Relaxed structures: V2Pd9Ni

In V2Pd9Ni, one Pd atom in 36 (site 2 of 4) was replaced by Ag, Pt or Au. All runs used one cell of 48 atoms, in which the atoms and the lattice relaxed.

V2Pd9Ni (P4/mmm), spin-polarized, relaxed in r2SCAN:
{"group": "P4/mmm", "cell": {"a": 3.856, "c": 11.63}, "sites": [["Ni", "1a", 0, 0, 0], ["Pd", "1c", 0.5, 0.5, 0], ["Pd", "2e", 0, 0.5, 0.5], ["Pd", "2h", 0.5, 0.5, 0.3343], ["Pd", "4i", 0, 0.5, 0.1679], ["V", "2g", 0, 0, 0.3265]]}

V2Pd9Ni (P4/mmm), spin-polarized, relaxed in PBEsol:
{"group": "P4/mmm", "cell": {"a": 3.822, "c": 11.418}, "sites": [["Ni", "1a", 0, 0, 0], ["Pd", "1c", 0.5, 0.5, 0], ["Pd", "2e", 0, 0.5, 0.5], ["Pd", "2h", 0.5, 0.5, 0.335], ["Pd", "4i", 0, 0.5, 0.1695], ["V", "2g", 0, 0, 0.324]]}

Ag substituting for Pd (site 2 of 4) in V2Pd9Ni (P4/mmm), 1 in 36, spin-polarized, relaxed in r2SCAN:
{"group": "Immm", "cell": {"a": 7.705, "b": 7.729, "c": 23.334}, "sites": [["Ag", "2d", 0, 0.5, 0], ["Ni", "8l", 0, 0.2506, 0.25], ["Pd", "2a", 0, 0, 0], ["Pd", "2b", 0, 0.5, 0.5], ["Pd", "2c", 0, 0, 0.5], ["Pd", "4i", 0, 0, 0.1668], ["Pd", "4i", 0, 0, 0.3337], ["Pd", "4j", 0, 0.5, 0.166], ["Pd", "4j", 0, 0.5, 0.3342], ["Pd", "8m", 0.2493, 0.5, 0.2499], ["Pd", "8m", 0.2497, 0.5, 0.0832], ["Pd", "8m", 0.2497, 0, 0.083], ["Pd", "8n", 0.2493, 0.2511, 0.5], ["Pd", "16o", 0.2495, 0.25, 0.3338], ["V", "8l", 0, 0.2448, 0.0889], ["V", "8l", 0, 0.2494, 0.4134]]}

Ag substituting for Pd (site 2 of 4) in V2Pd9Ni (P4/mmm), 1 in 36, spin-polarized, relaxed in PBEsol:
{"group": "Immm", "cell": {"a": 7.635, "b": 7.656, "c": 22.924}, "sites": [["Ag", "2a", 0, 0, 0], ["Ni", "8l", 0, 0.2497, 0.25], ["Pd", "2b", 0, 0.5, 0.5], ["Pd", "2c", 0, 0, 0.5], ["Pd", "2d", 0, 0.5, 0], ["Pd", "4i", 0, 0, 0.165], ["Pd", "4i", 0, 0, 0.3349], ["Pd", "4j", 0, 0.5, 0.1663], ["Pd", "4j", 0, 0.5, 0.3343], ["Pd", "8m", 0.2488, 0, 0.2499], ["Pd", "8m", 0.2493, 0.5, 0.4168], ["Pd", "8m", 0.2494, 0.5, 0.0827], ["Pd", "8n", 0.2495, 0.249, 0.5], ["Pd", "16o", 0.2495, 0.25, 0.3345], ["V", "8l", 0, 0.2511, 0.4123], ["V", "8l", 0, 0.2557, 0.0899]]}

Pt substituting for Pd (site 2 of 4) in V2Pd9Ni (P4/mmm), 1 in 36, spin-polarized, relaxed in r2SCAN:
{"group": "Immm", "cell": {"a": 7.712, "b": 7.72, "c": 23.244}, "sites": [["Ni", "8m", 0.2497, 0, 0.25], ["Pd", "2a", 0, 0, 0], ["Pd", "2c", 0, 0, 0.5], ["Pd", "2d", 0, 0.5, 0], ["Pd", "4i", 0, 0, 0.166], ["Pd", "4i", 0, 0, 0.3342], ["Pd", "4j", 0, 0.5, 0.1662], ["Pd", "4j", 0, 0.5, 0.3339], ["Pd", "8l", 0, 0.2492, 0.4171], ["Pd", "8l", 0, 0.2497, 0.25], ["Pd", "8l", 0, 0.25, 0.0829], ["Pd", "8n", 0.2497, 0.2507, 0], ["Pd", "16o", 0.2499, 0.2498, 0.1661], ["Pt", "2b", 0, 0.5, 0.5], ["V", "8m", 0.2485, 0.5, 0.4137], ["V", "8m", 0.2492, 0.5, 0.0869]]}

Pt substituting for Pd (site 2 of 4) in V2Pd9Ni (P4/mmm), 1 in 36, spin-polarized, relaxed in PBEsol:
{"group": "Immm", "cell": {"a": 7.645, "b": 7.651, "c": 22.827}, "sites": [["Ni", "8m", 0.2499, 0, 0.25], ["Pd", "2a", 0, 0, 0], ["Pd", "2c", 0, 0, 0.5], ["Pd", "2d", 0, 0.5, 0], ["Pd", "4i", 0, 0, 0.1651], ["Pd", "4i", 0, 0, 0.3349], ["Pd", "4j", 0, 0.5, 0.1654], ["Pd", "4j", 0, 0.5, 0.3345], ["Pd", "8l", 0, 0.2493, 0.4175], ["Pd", "8l", 0, 0.2497, 0.25], ["Pd", "8l", 0, 0.25, 0.0826], ["Pd", "8n", 0.2498, 0.2508, 0], ["Pd", "16o", 0.2499, 0.2499, 0.1653], ["Pt", "2b", 0, 0.5, 0.5], ["V", "8m", 0.2486, 0.5, 0.4123], ["V", "8m", 0.2493, 0.5, 0.0882]]}

Au substituting for Pd (site 2 of 4) in V2Pd9Ni (P4/mmm), 1 in 36, spin-polarized, relaxed in r2SCAN:
{"group": "Immm", "cell": {"a": 7.716, "b": 7.726, "c": 23.318}, "sites": [["Au", "2d", 0, 0.5, 0], ["Ni", "8l", 0, 0.2503, 0.25], ["Pd", "2a", 0, 0, 0], ["Pd", "2b", 0, 0.5, 0.5], ["Pd", "2c", 0, 0, 0.5], ["Pd", "4i", 0, 0, 0.1666], ["Pd", "4i", 0, 0, 0.3337], ["Pd", "4j", 0, 0.5, 0.1661], ["Pd", "4j", 0, 0.5, 0.3341], ["Pd", "8m", 0.2487, 0, 0.4166], ["Pd", "8m", 0.2495, 0.5, 0.2499], ["Pd", "8m", 0.2499, 0, 0.0831], ["Pd", "8n", 0.248, 0.2514, 0.5], ["Pd", "16o", 0.2497, 0.2501, 0.3338], ["V", "8l", 0, 0.2463, 0.0883], ["V", "8l", 0, 0.2501, 0.4131]]}

Au substituting for Pd (site 2 of 4) in V2Pd9Ni (P4/mmm), 1 in 36, spin-polarized, relaxed in PBEsol:
{"group": "Immm", "cell": {"a": 7.647, "b": 7.655, "c": 22.905}, "sites": [["Au", "2d", 0, 0.5, 0], ["Ni", "8l", 0, 0.2503, 0.25], ["Pd", "2a", 0, 0, 0], ["Pd", "2b", 0, 0.5, 0.5], ["Pd", "2c", 0, 0, 0.5], ["Pd", "4i", 0, 0, 0.1661], ["Pd", "4i", 0, 0, 0.3343], ["Pd", "4j", 0, 0.5, 0.1652], ["Pd", "4j", 0, 0.5, 0.3348], ["Pd", "8m", 0.2483, 0, 0.4167], ["Pd", "8m", 0.2492, 0.5, 0.2499], ["Pd", "8m", 0.2494, 0, 0.0828], ["Pd", "8n", 0.2484, 0.2513, 0.5], ["Pd", "16o", 0.2497, 0.2502, 0.3344], ["V", "8l", 0, 0.2458, 0.0895], ["V", "8l", 0, 0.2495, 0.4121]]}
